Relaxed structures: HfZrO4

In HfZrO4, every O atom was replaced by S or Se. Each began in the structure of HfZrO4, and the atoms and the lattice relaxed within its symmetry.

HfZrS4 (I41/a), unstable to distortion according to a learned potential, relaxed in PBE (VASP):
{"group": "I4_1/a", "origin": 2, "cell": {"a": 6.231, "c": 12.918}, "sites": [["Hf", "4b", 0, 0.25, 0.625], ["S", "16f", 0.2092, 0.0183, 0.2786], ["Zr", "4a", 0, 0.25, 0.125]]}

HfZrSe4 (I41/a), unstable to distortion according to a learned potential, relaxed in PBE (VASP):
{"group": "I4_1/a", "origin": 2, "cell": {"a": 6.561, "c": 13.594}, "sites": [["Hf", "4b", 0, 0.25, 0.625], ["Se", "16f", 0.2092, 0.0186, 0.278], ["Zr", "4a", 0, 0.25, 0.125]]}
